Tetragonal HfTiZrNi4Sb4 from first principles

HfTiZrNi4Sb4 was derived from Hf2ZrNi4Sb4 (I-42m) by replacing 50% of the Hf by Ti in an ordered pattern.

HSE06: hybrid DFT (our DFT code), gave the structure
r2SCAN: meta-GGA DFT (our DFT code), relaxed for itself
PET-OMat-S: machine-learned potential, relaxed for itself

Computing times, on virtual CPUs of a shared Intel Xeon server
Method | k-points | One run
HSE06 (our DFT code) | 3×3×3 | 3.4 min on 2 CPUs
r2SCAN (our DFT code) | 6×6×6 | 1.9 min on 4 CPUs
r2SCAN+rVV10 (our DFT code) | 6×6×6 | 3.6 min on 1 CPU
B3PW91 (VASP) | 3×3×3 | not given
PET-OMat-S | n/a | under 1 s on 1 CPU
One run is the wall time to compute the 11-atom cell from scratch, at fixed geometry with those k-points, plus any analysis of its bands, orbitals and charges, which differs between methods. Semilocal runs correct the energies, forces and stresses of HSE06 (our DFT code) for a coarse k-mesh, and a single run's time leaves them out.

The properties listed below are for a state with no moment on Ni. Spin-orbit coupling is left out of the properties listed below, though the crystal holds Sb. The HSE06 k-mesh is coarse, which can put its gap about 0.05 eV off.

Property | HSE06 | r2SCAN | PET-OMat-S
Band gap (eV) | 0.93 | 0.82 | n/a
Formation energy (eV/atom) | −0.734 | −0.671 | −0.572
Volume per atom (Å³) | 19.24 | 19.41 | 19.74
Bulk modulus (GPa) | n/a | n/a | 104
Harmonic-mean electron mass (m_e) | n/a | 0.895 | n/a
Shear modulus (GPa) | n/a | n/a | 55

In HSE06 the gap is indirect. In VASP, PBEsol gives a harmonic-mean electron mass of 0.886 m_e (while in our DFT code it gives 1.469 m_e). PBEsol in our DFT code disagrees on the harmonic-mean electron mass, giving 1.469 m_e. The hybrid B3PW91 in the program VASP disagrees on the band gap, giving 1.38 eV.

At 0 K, HSE06 finds no imaginary vibration at the zone centre.

The crystal is tetragonal (I-4). Its primitive cell in extended XYZ format, in Å:
11
Lattice="-2.9933 2.9933 5.9054 2.9933 -2.9933 5.9054 2.9933 2.9933 -5.9054" pbc="T T T"
Ni -1.514 1.58 7.453
Ni 1.58 1.514 4.358
Ni 4.507 1.414 1.548
Ni 1.414 1.479 -1.548
Zr 0 0 0
Sb 2.993 0 0.014
Sb 2.993 0 5.892
Sb 0 0 3.096
Sb 0 0 8.714
Ti 2.993 0 2.953
Hf 0 2.993 2.953